Relaxed structures: CdHgZnTe3

One point defect at a time was put into CdHgZnTe3: Hg-on-Zn antisite; Te vacancy (next to 3 Hg and 1 Zn); Hg vacancy. The perfect cell has 24 atoms. Its lattice was held, and the atoms relaxed.

A neutral Hg-on-Zn antisite in CdHgZnTe3 (P3m1), 24-atom cell, relaxed in PBEsol (VASP):
{"group": "P3m1", "cell": {"a": 8.997, "c": 11.026}, "sites": [["Cd", "1c", "2/3", "1/3", 0.9883], ["Cd", "3d", 0.1686, 0.3373, 0.9954], ["Hg", "1a", 0, 0, 0.671], ["Hg", "1b", "1/3", "2/3", 0.3454], ["Hg", "3d", 0.3364, 0.1682, 0.3337], ["Te", "1a", 0, 0, 0.4169], ["Te", "1b", "1/3", "2/3", 0.0918], ["Te", "1c", "2/3", "1/3", 0.7351], ["Te", "3d", 0.1743, 0.3486, 0.7418], ["Te", "3d", 0.3348, 0.1674, 0.0806], ["Te", "3d", 0.5011, 0.0023, 0.4307], ["Zn", "3d", 0.5005, 0.001, 0.6683]]}

A neutral Te vacancy (next to 3 Hg and 1 Zn) in CdHgZnTe3 (P3m1), 24-atom cell, relaxed in PBEsol (VASP):
23
Lattice="8.997 0 0 -4.4985 7.7916 0 0 0 11.0263" pbc="T T T"
Te 4.423 2.548 0.858
Te -0.034 2.602 1.033
Te 2.242 6.526 0.956
Te -2.309 6.497 1.054
Hg 5.05 2.98 3.524
Hg 0.677 1.435 3.581
Hg 1.943 6.454 3.818
Hg -2.166 7.172 4.096
Te -0.352 5.157 4.605
Te 6.921 1.322 4.691
Te 4.413 5.352 4.713
Zn -0.156 5.239 7.2
Zn 6.692 1.383 7.307
Zn 4.445 5.096 7.308
Zn 2.148 1.3 7.857
Te 4.446 0.026 8.094
Te 2.119 3.927 8.103
Te 4.397 7.754 8.105
Te 6.689 3.913 8.175
Cd 0.022 0.033 10.943
Cd -0.073 7.666 10.945
Cd 2.154 3.939 10.97
Cd 6.694 3.937 11.014

A neutral Hg vacancy in CdHgZnTe3 (P3m1), 24-atom cell, spin-polarized, relaxed in PBEsol (VASP):
{"group": "P3m1", "cell": {"a": 8.997, "c": 11.026}, "sites": [["Cd", "1b", "1/3", "2/3", 0.9893], ["Cd", "3d", 0.3178, 0.1589, 0.9962], ["Hg", "3d", 0.0191, 0.5095, 0.3476], ["Te", "1a", 0, 0, 0.1117], ["Te", "1b", "1/3", "2/3", 0.7306], ["Te", "1c", "2/3", "1/3", 0.4271], ["Te", "3d", 0.149, 0.298, 0.4194], ["Te", "3d", 0.3316, 0.1658, 0.7379], ["Te", "3d", 0.5006, 0.0012, 0.0867], ["Zn", "1c", "2/3", "1/3", 0.6673], ["Zn", "3d", 0.1664, 0.3327, 0.6576]]}
